Relaxed structures: La2Ni3GaGe4

One point defect at a time was put into La2Ni3GaGe4: Ge-on-Ni antisite (4-fold site); Ga-on-La antisite; Ge interstitial. The perfect cell has 30 atoms. Its lattice was held, and the atoms relaxed.

La2Ni3GaGe4 (P-4m2), relaxed in r2SCAN:
{"group": "P-4m2", "cell": {"a": 4.2, "c": 10.006}, "sites": [["Ga", "1b", 0.5, 0.5, 0], ["Ge", "1c", 0.5, 0.5, 0.5], ["Ge", "1d", 0, 0, 0.5], ["Ge", "2g", 0, 0.5, 0.1432], ["La", "2g", 0, 0.5, 0.7416], ["Ni", "1a", 0, 0, 0], ["Ni", "2g", 0, 0.5, 0.383]]}

La2Ni3GaGe4 (P-4m2), relaxed in PBEsol:
{"group": "P-4m2", "cell": {"a": 4.168, "c": 9.91}, "sites": [["Ga", "1b", 0.5, 0.5, 0], ["Ge", "1c", 0.5, 0.5, 0.5], ["Ge", "1d", 0, 0, 0.5], ["Ge", "2g", 0, 0.5, 0.1438], ["La", "2g", 0, 0.5, 0.7425], ["Ni", "1a", 0, 0, 0], ["Ni", "2g", 0, 0.5, 0.3823]]}

La2Ni3GaGe4 (P-4m2), relaxed in r2SCAN+rVV10:
{"group": "P-4m2", "cell": {"a": 4.183, "c": 9.971}, "sites": [["Ga", "1b", 0.5, 0.5, 0], ["Ge", "1c", 0.5, 0.5, 0.5], ["Ge", "1d", 0, 0, 0.5], ["Ge", "2g", 0, 0.5, 0.1431], ["La", "2g", 0, 0.5, 0.7418], ["Ni", "1a", 0, 0, 0], ["Ni", "2g", 0, 0.5, 0.3828]]}

A neutral Ge-on-Ni antisite (4-fold site) in La2Ni3GaGe4 (P-4m2), 30-atom cell, relaxed in r2SCAN:
{"group": "C222", "cell": {"a": 5.94, "b": 17.82, "c": 10.006}, "sites": [["Ga", "2b", 0, 0.5, 0], ["Ga", "4g", 0, 0.1769, 0], ["Ge", "2a", 0, 0, 0], ["Ge", "2c", 0, 0.5, 0.5], ["Ge", "2d", 0, 0, 0.5], ["Ge", "4h", 0, 0.1646, 0.5], ["Ge", "4h", 0, 0.336, 0.5], ["Ge", "4k", 0.25, 0.25, 0.1527], ["Ge", "8l", 0.2333, 0.4081, 0.8572], ["La", "4k", 0.25, 0.25, 0.7343], ["La", "8l", 0.2468, 0.0824, 0.2585], ["Ni", "4g", 0, 0.3256, 0], ["Ni", "4k", 0.25, 0.25, 0.3879], ["Ni", "8l", 0.2496, 0.0821, 0.6205]]}

A neutral Ge-on-Ni antisite (4-fold site) in La2Ni3GaGe4 (P-4m2), 30-atom cell, relaxed in PBEsol:
{"group": "C222", "cell": {"a": 5.894, "b": 17.683, "c": 9.91}, "sites": [["Ga", "2b", 0, 0.5, 0], ["Ga", "4g", 0, 0.1763, 0], ["Ge", "2a", 0, 0, 0], ["Ge", "2c", 0, 0.5, 0.5], ["Ge", "2d", 0, 0, 0.5], ["Ge", "4h", 0, 0.1646, 0.5], ["Ge", "4h", 0, 0.3359, 0.5], ["Ge", "4k", 0.25, 0.25, 0.1536], ["Ge", "8l", 0.232, 0.4076, 0.8562], ["La", "4k", 0.25, 0.25, 0.7351], ["La", "8l", 0.2461, 0.0821, 0.2576], ["Ni", "4g", 0, 0.3256, 0], ["Ni", "4k", 0.25, 0.25, 0.3878], ["Ni", "8l", 0.2495, 0.0821, 0.6208]]}

A neutral Ge-on-Ni antisite (4-fold site) in La2Ni3GaGe4 (P-4m2), 30-atom cell, relaxed in r2SCAN+rVV10:
{"group": "C222", "cell": {"a": 5.916, "b": 17.749, "c": 9.971}, "sites": [["Ga", "2b", 0, 0.5, 0], ["Ga", "4g", 0, 0.1769, 0], ["Ge", "2a", 0, 0, 0], ["Ge", "2c", 0, 0.5, 0.5], ["Ge", "2d", 0, 0, 0.5], ["Ge", "4h", 0, 0.1645, 0.5], ["Ge", "4h", 0, 0.336, 0.5], ["Ge", "4k", 0.25, 0.25, 0.1529], ["Ge", "8l", 0.2336, 0.4081, 0.8572], ["La", "4k", 0.25, 0.25, 0.7345], ["La", "8l", 0.2468, 0.0823, 0.2581], ["Ni", "4g", 0, 0.3257, 0], ["Ni", "4k", 0.25, 0.25, 0.388], ["Ni", "8l", 0.2495, 0.0821, 0.6207]]}

A neutral Ga-on-La antisite in La2Ni3GaGe4 (P-4m2), 30-atom cell, relaxed in r2SCAN:
30
Lattice="4.2003 4.2003 0 -8.4007 4.2003 0 0 0 10.0057" pbc="T T T"
Ni 4.034 4.079 0.041
Ga -2.14 6.329 0.01
Ga -2.193 1.601 0.114
Ga 1.976 2.578 0.21
Ge -2.148 4.091 1.295
Ge -6.432 4.331 1.356
Ge -0.81 0.911 2.193
Ga 0.361 3.131 2.3
La -4.268 6.223 2.529
La -0.057 6.288 2.534
Ni -6.351 4.115 3.797
Ni -2.164 4.153 3.763
Ni 2.029 4.13 3.863
Ge 1.982 1.999 4.948
Ge -2.132 2.07 4.956
Ge -4.253 4.142 4.991
Ge -0.1 4.068 4.964
Ge 4.17 4.178 4.978
Ge -2.174 6.225 4.988
Ni -0.067 6.215 6.138
Ni -0.085 2.021 6.235
Ni -4.275 6.24 6.176
La 2.032 4.109 7.343
La -6.376 4.143 7.453
La -2.171 4.116 7.474
Ge -0.076 2.012 8.648
Ge -4.303 6.207 8.641
Ge -0.046 6.199 8.558
Ni -4.328 4.037 9.934
Ni 0 4.164 9.995

A neutral Ga-on-La antisite in La2Ni3GaGe4 (P-4m2), 30-atom cell, relaxed in PBEsol:
30
Lattice="4.168 4.168 0 -8.336 4.168 0 0 0 9.9103" pbc="T T T"
Ni 4.027 4.053 0.02
Ga -2.136 6.256 0.009
Ga -2.189 1.558 0.127
Ga 1.979 2.592 0.215
Ge -2.136 4.021 1.282
Ge -6.374 4.304 1.323
Ge -0.761 0.891 2.191
Ga 0.379 3.118 2.285
La -4.227 6.166 2.503
La -0.073 6.236 2.509
Ni -6.311 4.083 3.732
Ni -2.152 4.12 3.71
Ni 2.011 4.096 3.826
Ge 1.968 1.98 4.902
Ge -2.117 2.054 4.904
Ge -4.231 4.109 4.938
Ge -0.103 4.05 4.929
Ge 4.136 4.137 4.938
Ge -2.162 6.179 4.938
Ni -4.247 6.188 6.126
Ni -0.07 6.176 6.089
Ni -0.084 2.008 6.19
La 2.012 4.084 7.279
La -6.334 4.107 7.392
La -2.156 4.087 7.406
Ge -4.285 6.158 8.544
Ge -0.048 6.165 8.471
Ge -0.074 2.002 8.574
Ni -4.275 4.031 9.84
Ni -0.024 4.139 9.894

A neutral Ga-on-La antisite in La2Ni3GaGe4 (P-4m2), 30-atom cell, relaxed in r2SCAN+rVV10:
30
Lattice="4.1834 4.1834 0 -8.3669 4.1834 0 0 0 9.9714" pbc="T T T"
Ni 4.019 4.065 0.037
Ga -2.134 6.296 0.009
Ga -2.185 1.594 0.116
Ga 1.97 2.567 0.209
Ge -2.138 4.067 1.291
Ge -6.406 4.312 1.347
Ge -0.799 0.908 2.19
Ga 0.369 3.119 2.293
La -4.251 6.196 2.52
La -0.06 6.261 2.524
Ni -2.156 4.136 3.745
Ni -6.327 4.097 3.777
Ni 2.021 4.113 3.85
Ge 1.972 1.99 4.929
Ge -2.123 2.062 4.937
Ge -0.101 4.052 4.947
Ge -4.238 4.125 4.973
Ge 4.153 4.161 4.961
Ge -2.166 6.2 4.971
Ni -0.067 6.191 6.119
Ni -0.085 2.014 6.218
Ni -4.261 6.216 6.156
La 2.023 4.094 7.32
La -6.352 4.125 7.429
La -2.163 4.1 7.449
Ge -0.047 6.176 8.529
Ge -0.075 2.006 8.62
Ge -4.289 6.183 8.609
Ni -4.303 4.028 9.902
Ni -0.001 4.15 9.963

A neutral Ge interstitial in La2Ni3GaGe4 (P-4m2), 30-atom cell, relaxed in r2SCAN:
31
Lattice="4.2003 4.2003 0 -8.4007 4.2003 0 0 0 10.0057" pbc="T T T"
Ni -0.072 0.179 0.03
Ga -2.213 2.022 0
Ga -2.062 6.251 0.035
Ga -5.489 6.338 0.086
Ni -0.039 4.708 0.203
Ge -2.114 4.123 1.442
Ge -6.312 4.184 1.377
Ge 2.148 4.184 1.519
La -4.223 2.123 2.596
La -0.018 2.09 2.715
La -4.117 6.258 2.696
Ni -6.274 4.188 3.792
Ni -2.123 4.2 3.842
Ni 2.078 4.172 3.852
Ge -2.192 2.072 4.981
Ge -4.204 4.158 5.018
Ge -0.047 4.242 4.967
Ge -6.267 6.251 4.963
Ge -2.054 6.317 5.012
Ge -4.195 8.335 4.97
Ni -0.037 2.06 5.949
Ni -4.17 6.282 6.094
Ni -0.013 6.29 6.21
La 1.852 3.962 7.405
La -2.074 4.186 7.407
La -6.239 4.302 7.463
Ge -0.452 1.669 8.101
Ge -3.926 6.365 8.366
Ge -4.236 2.233 8.55
Ge 0.628 2.562 9.91
Ni -4.104 4.369 9.965

A neutral Ge interstitial in La2Ni3GaGe4 (P-4m2), 30-atom cell, relaxed in PBEsol:
31
Lattice="4.168 4.168 0 -8.336 4.168 0 0 0 9.9103" pbc="T T T"
Ni -0.051 0.117 0.011
Ga -2.055 6.227 0.042
Ga -5.478 6.255 0.087
Ni -0.042 4.695 0.2
Ge -2.096 4.105 1.44
Ge -6.268 4.168 1.389
Ge 2.136 4.15 1.502
La -4.184 2.112 2.571
La -0.017 2.077 2.693
La -4.087 6.219 2.662
Ni 2.067 4.147 3.811
Ni -6.223 4.154 3.76
Ni -2.105 4.174 3.796
Ge -2.166 2.064 4.937
Ge -0.044 4.219 4.913
Ge -6.211 6.209 4.908
Ge -4.163 8.278 4.929
Ge -4.161 4.132 4.971
Ge -2.04 6.266 4.967
Ni -0.022 2.064 5.887
Ni -4.14 6.236 6.042
Ni -0.008 6.244 6.153
La 1.817 3.915 7.345
La -2.042 4.154 7.352
La -6.182 4.268 7.378
Ge -0.441 1.606 8.004
Ge -3.9 6.326 8.285
Ge -4.205 2.231 8.455
Ge 0.57 2.548 9.828
Ga -2.191 2.018 9.909
Ni -4.071 4.295 9.869

A neutral Ge interstitial in La2Ni3GaGe4 (P-4m2), 30-atom cell, relaxed in r2SCAN+rVV10:
31
Lattice="4.1834 4.1834 0 -8.3669 4.1834 0 0 0 9.9714" pbc="T T T"
Ni -0.066 0.163 0.023
Ga -2.203 2.019 0
Ga -2.055 6.228 0.035
Ga -5.471 6.303 0.089
Ni -0.038 4.689 0.201
Ge -2.104 4.109 1.44
Ge -6.287 4.167 1.375
Ge 2.138 4.167 1.51
La -4.204 2.116 2.586
La -0.018 2.082 2.705
La -4.1 6.236 2.684
Ni -6.249 4.172 3.778
Ni -2.115 4.185 3.827
Ni 2.07 4.157 3.836
Ge -0.046 4.228 4.949
Ge -6.24 6.228 4.945
Ge -2.182 2.066 4.964
Ge -4.187 4.144 5.002
Ge -2.046 6.293 4.997
Ge -4.179 8.303 4.955
Ni -0.035 2.056 5.927
Ni -4.154 6.259 6.078
Ni -0.012 6.267 6.191
La 1.84 3.943 7.382
La -2.064 4.171 7.385
La -6.213 4.289 7.439
Ge -0.454 1.658 8.07
Ge -3.912 6.345 8.34
Ge -4.22 2.225 8.519
Ge 0.619 2.547 9.876
Ni -4.084 4.34 9.93
